Relaxed structures: Cd2SeTe

The crystal structure of Cd2SeTe was changed from Pmn21 to P-4m2 or P3m1. The composition was held, and the atoms and the lattice relaxed within each structure's symmetry.

Cd2SeTe (Pmn21), relaxed in LDA (CP2K):
{"group": "Pmn2_1", "cell": {"a": 4.425, "b": 8.847, "c": 6.211}, "sites": [["Cd", "2a", 0, 0.3623, 0.0179], ["Cd", "2a", 0, 0.8859, 0.9827], ["Se", "2a", 0, 0.116, 0.2507], ["Te", "2a", 0, 0.632, 0.2488]]}
